Relaxed structures: Ga2Al4P3As3

In Ga2Al4P3As3, every As atom was replaced by N or Sb. Each began in the structure of Ga2Al4P3As3, and the atoms and the lattice relaxed within its symmetry.

Ga2Al4P3As3 (P3m1), relaxed in r2SCAN:
{"group": "P3m1", "cell": {"a": 3.929, "c": 19.413}, "sites": [["Al", "1b", "1/3", "2/3", 0.6662], ["Al", "1b", "1/3", "2/3", 0.9994], ["Al", "1c", "2/3", "1/3", 0.1707], ["Al", "1c", "2/3", "1/3", 0.504], ["As", "1b", "1/3", "2/3", 0.1261], ["As", "1b", "1/3", "2/3", 0.4597], ["As", "1c", "2/3", "1/3", 0.9553], ["Ga", "1b", "1/3", "2/3", 0.3331], ["Ga", "1c", "2/3", "1/3", 0.8287], ["P", "1b", "1/3", "2/3", 0.7889], ["P", "1c", "2/3", "1/3", 0.2933], ["P", "1c", "2/3", "1/3", 0.6266]]}

Ga2Al4P3N3 (P3m1), relaxed in r2SCAN:
{"group": "P3m1", "cell": {"a": 3.476, "c": 17.281}, "sites": [["Al", "1b", "1/3", "2/3", 0.0071], ["Al", "1b", "1/3", "2/3", 0.6722], ["Al", "1c", "2/3", "1/3", 0.1418], ["Al", "1c", "2/3", "1/3", 0.4774], ["Ga", "1b", "1/3", "2/3", 0.3366], ["Ga", "1c", "2/3", "1/3", 0.8664], ["N", "1b", "1/3", "2/3", 0.1155], ["N", "1b", "1/3", "2/3", 0.4509], ["N", "1c", "2/3", "1/3", 0.9809], ["P", "1b", "1/3", "2/3", 0.8092], ["P", "1c", "2/3", "1/3", 0.2792], ["P", "1c", "2/3", "1/3", 0.6148]]}

Ga2Al4P3N3 (P3m1), relaxed in PBEsol:
{"group": "P3m1", "cell": {"a": 3.471, "c": 17.278}, "sites": [["Al", "1b", "1/3", "2/3", 0.0069], ["Al", "1b", "1/3", "2/3", 0.6725], ["Al", "1c", "2/3", "1/3", 0.141], ["Al", "1c", "2/3", "1/3", 0.4769], ["Ga", "1b", "1/3", "2/3", 0.3369], ["Ga", "1c", "2/3", "1/3", 0.8671], ["N", "1b", "1/3", "2/3", 0.1157], ["N", "1b", "1/3", "2/3", 0.4511], ["N", "1c", "2/3", "1/3", 0.9816], ["P", "1b", "1/3", "2/3", 0.8094], ["P", "1c", "2/3", "1/3", 0.2788], ["P", "1c", "2/3", "1/3", 0.6143]]}

Ga2Al4P3Sb3 (P3m1), relaxed in PBEsol:
{"group": "P3m1", "cell": {"a": 4.088, "c": 20.303}, "sites": [["Al", "1b", "1/3", "2/3", 0.6646], ["Al", "1b", "1/3", "2/3", 0.998], ["Al", "1c", "2/3", "1/3", 0.1806], ["Al", "1c", "2/3", "1/3", 0.5137], ["Ga", "1b", "1/3", "2/3", 0.3318], ["Ga", "1c", "2/3", "1/3", 0.8164], ["P", "1b", "1/3", "2/3", 0.7821], ["P", "1c", "2/3", "1/3", 0.2975], ["P", "1c", "2/3", "1/3", 0.6307], ["Sb", "1b", "1/3", "2/3", 0.1282], ["Sb", "1b", "1/3", "2/3", 0.4619], ["Sb", "1c", "2/3", "1/3", 0.9467]]}

Ga2Al4P3Sb3 (P3m1), held on the lattice of Ga2Al4P3As3, relaxed in r2SCAN:
{"group": "P3m1", "cell": {"a": 3.929, "c": 19.412}, "sites": [["Al", "1b", "1/3", "2/3", 0.6641], ["Al", "1b", "1/3", "2/3", 0.9981], ["Al", "1c", "2/3", "1/3", 0.181], ["Al", "1c", "2/3", "1/3", 0.5144], ["Ga", "1b", "1/3", "2/3", 0.3312], ["Ga", "1c", "2/3", "1/3", 0.8157], ["P", "1b", "1/3", "2/3", 0.7825], ["P", "1c", "2/3", "1/3", 0.2986], ["P", "1c", "2/3", "1/3", 0.6319], ["Sb", "1b", "1/3", "2/3", 0.1277], ["Sb", "1b", "1/3", "2/3", 0.4612], ["Sb", "1c", "2/3", "1/3", 0.9457]]}

Ga2Al4P3Sb3 (P3m1), held on the lattice of Ga2Al4P3As3, relaxed in PBEsol:
{"group": "P3m1", "cell": {"a": 3.923, "c": 19.378}, "sites": [["Al", "1b", "1/3", "2/3", 0.6636], ["Al", "1b", "1/3", "2/3", 0.998], ["Al", "1c", "2/3", "1/3", 0.1819], ["Al", "1c", "2/3", "1/3", 0.515], ["Ga", "1b", "1/3", "2/3", 0.3312], ["Ga", "1c", "2/3", "1/3", 0.8143], ["P", "1b", "1/3", "2/3", 0.7824], ["P", "1c", "2/3", "1/3", 0.2995], ["P", "1c", "2/3", "1/3", 0.6327], ["Sb", "1b", "1/3", "2/3", 0.1276], ["Sb", "1b", "1/3", "2/3", 0.4612], ["Sb", "1c", "2/3", "1/3", 0.9446]]}
